Orthorhombic SrAu2GaSn from first principles

SrAu2GaSn was derived from SrAg2GaSn (Imm2) by replacing Ag by Au.

How was it computed?
The geometry is from PBEsol (our DFT code, 420 eV cutoff) under symmetry constraints. Values from the hybrid HSE06 (our DFT code), the machine-learned potential PET-MAD-S 1.6 and r2SCAN (our DFT code) follow a separate relaxation.

Computing times, on virtual CPUs of a shared AMD EPYC server
Method | k-points | One run
PBEsol (our DFT code) | 10×10×10 | 78 s on 1 CPU
r2SCAN (our DFT code) | 10×10×10 | 86 s on 1 CPU
r2SCAN-L (VASP) | 10×10×10 | not given
HSE06 (our DFT code) | 8×8×8 | 56 s on 8 CPUs
PET-MAD-S 1.6 | n/a | under 1 s on 1 CPU
One run is the wall time to compute the 5-atom cell from scratch, at fixed geometry with those k-points, plus any analysis of its bands, orbitals and charges, which differs between methods.

HSE06 tends to make a metal's bands too wide and its moments too large, so a GGA is often nearer to measurement. The density of states is a broadened average over interpolated bands, and can be 20% or more from the value at the Fermi level itself.

Where are the atoms?
The crystal is orthorhombic (Imm2). Its primitive cell in POSCAR format:
SrAu2GaSn
1.0
-4.3346 0 0
0 4.3959 0
2.1673 -2.1979 -5.8944
Ga Sr Au Sn
1 1 2 1
Direct
0.3914 0.3914 0.7829
0.0024 0.0024 0.0049
0.6027 0.6027 0.2054
0.2724 0.7724 0.5448
0.7461 0.2461 0.4922

What is known of its stability?
At 0 K, PBEsol finds no imaginary vibration at the zone centre.

What does the calculation predict?
Property | PBEsol | HSE06 | PET-MAD-S 1.6 | r2SCAN
Formation energy (eV/atom) | −0.562 | −0.542 | −0.582 | −0.581
Volume per atom (Å³) | 22.46 | 23.29 | 23.08 | 23.15
Bulk modulus (GPa) | 71 | n/a | 65 | 64
Density of states at E_F (states/eV per atom) | 0.45 | 0.40 | n/a | 0.44
Shear modulus (GPa) | 21 | n/a | 23 | 18
Debye temperature from elasticity (K) | 173 | n/a | 182 | 161
Highest phonon at Γ (cm⁻¹) | 215 | 208 | 204 | 208

It has no band gap in PBEsol. It has none in HSE06 either.